Orthorhombic HfTaV2Ge2 from first principles

HfTaV2Ge2 was modelled from HfTiV2Ge2 (I4mm) by rearranging the Ti and Hf atoms into a pattern of space group Cmcm, then replacing Ti by Ta.

How was it computed?
r2SCAN: meta-GGA DFT (VASP), gave the structure
PBEsol: plane-wave DFT (GPAW), relaxed for itself
MACE-MPA-0: machine-learned potential, relaxed for itself
BEEF-vdW: plane-wave DFT (VASP), at the r2SCAN geometry

Computing times, on virtual CPUs of a shared AMD EPYC server
Method | k-points | One run
r2SCAN (VASP) | 6×6×6 | not given
r2SCAN (GPAW) | 6×6×6 | 8.8 min on 8 CPUs
PBEsol (GPAW) | 6×6×6 | 2.8 min on 8 CPUs
BEEF-vdW (VASP) | 6×6×6 | not given
MACE-MPA-0 | n/a | under 1 s on 1 CPU
One run is the wall time to compute the 12-atom cell from scratch, at fixed geometry with those k-points, plus any analysis of its bands, orbitals and charges, which differs between methods.

BEEF-vdW is a GGA with nonlocal correlation for dispersion forces, fitted with surface chemistry in mind. The density of states is a broadened average over interpolated bands, and can be 20% or more from the value at the Fermi level itself.

Where are the atoms?
data_HfTaV2Ge2
_symmetry_space_group_name_H-M 'Cmcm'
_symmetry_Int_Tables_number 63
_cell_length_a 5.172
_cell_length_b 14.131
_cell_length_c 5.172
_cell_angle_alpha 90
_cell_angle_beta 90
_cell_angle_gamma 90
loop_
_atom_site_label
_atom_site_fract_x
_atom_site_fract_y
_atom_site_fract_z
Ta1 0 0.0739 0.75
Hf1 0 0.5725 0.25
V1 0.25 0.25 0
Ge1 0 0.3788 0.25
Ge2 0 0.1194 0.25

What is known of its stability?
At 0 K, MACE-MPA-0 finds it unstable, with imaginary vibration at the zone centre (down to 102i cm⁻¹).

What does the calculation predict?
Property | r2SCAN | PBEsol | MACE-MPA-0 | BEEF-vdW
Formation energy (eV/atom) | −0.564 | −0.548 | −0.476 | n/a
Volume per atom (Å³) | 15.75 | 15.57 | 15.94 | n/a
Bulk modulus (GPa) | n/a | n/a | 172 | n/a
Density of states within 0.4 eV of E_F (states/eV per atom) | 0.43 | 0.48 | n/a | 0.48

It has no band gap in r2SCAN.